Relaxed structures: Zn3S2Se

In Zn3S2Se, one Zn atom in 12 (site 4 of 4) was replaced by Al, Cu or In. All runs used one cell of 24 atoms, in which the atoms and the lattice relaxed.

Al substituting for Zn (site 4 of 4) in Zn3S2Se (R3), 1 in 12, relaxed in PBEsol (VASP):
24
Lattice="3.3561 5.8129 0 3.3561 -5.8129 0 0 -3.8753 -12.6596" pbc="T T T"
S 3.356 -5.813 -10.286
Se 3.356 1.938 -10.336
Se 3.356 -1.938 -10.231
Zn 4.464 -3.956 -9.466
Zn 1.055 -1.888 -9.466
Zn 4.55 0.03 -9.466
S 4.535 -3.896 -7.099
S 1.071 -1.979 -7.099
S 4.463 0.062 -7.099
Zn 3.356 -5.813 -6.35
Zn 3.356 -1.938 -6.422
Al 3.356 1.938 -6.339
Se 3.356 -1.938 -3.986
S 3.356 1.938 -4.023
Se 3.356 -5.813 -3.93
Zn 4.536 -3.859 -3.104
Zn 1.102 -1.999 -3.104
Zn 4.43 0.045 -3.104
S 4.493 -3.858 -0.784
S 1.125 -1.962 -0.784
S 4.451 0.007 -0.784
Zn 3.356 -5.813 -0.137
Zn 3.356 -1.938 -0.008
Zn 3.356 1.938 -0.024

Cu substituting for Zn (site 4 of 4) in Zn3S2Se (R3), 1 in 12, relaxed in PBEsol (VASP):
24
Lattice="3.3102 5.7335 0 3.3102 -5.7335 0 0 -3.8223 -12.6682" pbc="T T T"
Zn 3.31 -5.734 -12.658
S 3.31 -5.734 -10.309
Se 3.31 -1.911 -10.274
Se 3.31 1.911 -10.328
Zn 4.387 -3.898 -9.407
Zn 1.051 -1.85 -9.407
Zn 4.493 0.015 -9.407
S 4.468 -3.838 -7.111
S 1.062 -1.951 -7.111
S 4.4 0.055 -7.111
Zn 3.31 -1.911 -6.457
Zn 3.31 -5.733 -6.393
Cu 3.31 1.911 -6.337
Se 3.31 -5.733 -3.957
Se 3.31 -1.911 -4.008
S 3.31 1.911 -4.039
Zn 4.518 -3.807 -3.118
Zn 1.064 -2.009 -3.118
Zn 4.348 0.083 -3.118
S 4.421 -3.806 -0.796
S 1.114 -1.926 -0.796
S 4.395 -0.002 -0.796
Zn 3.31 -5.733 -0.096
Zn 3.31 1.911 -0.033

In substituting for Zn (site 4 of 4) in Zn3S2Se (R3), 1 in 12, spin-polarized, relaxed in PBEsol (VASP):
24
Lattice="3.3737 5.8434 0 3.3737 -5.8434 0 0 -3.8956 -12.8197" pbc="T T T"
S 3.374 -5.843 -10.487
Se 3.374 -1.948 -10.499
Se 3.374 1.948 -10.378
Zn 4.417 -3.959 -9.638
Zn 1.11 -1.846 -9.638
Zn 4.594 -0.038 -9.638
S 4.275 -3.907 -7.316
S 1.227 -1.749 -7.316
S 4.62 -0.188 -7.316
Zn 3.374 -1.948 -6.488
Zn 3.374 -5.843 -6.443
In 3.374 1.948 -6.398
Se 3.374 -5.843 -3.995
Se 3.374 -1.948 -4.024
S 3.374 1.948 -3.73
Zn 4.523 -3.889 -3.086
Zn 1.118 -1.972 -3.086
Zn 4.48 0.018 -3.086
S 4.474 -3.893 -0.761
S 1.139 -1.928 -0.761
S 4.508 -0.022 -0.761
Zn 3.374 1.948 -0.122
Zn 3.374 -5.843 -0.018
Zn 3.374 -1.948 -0.008
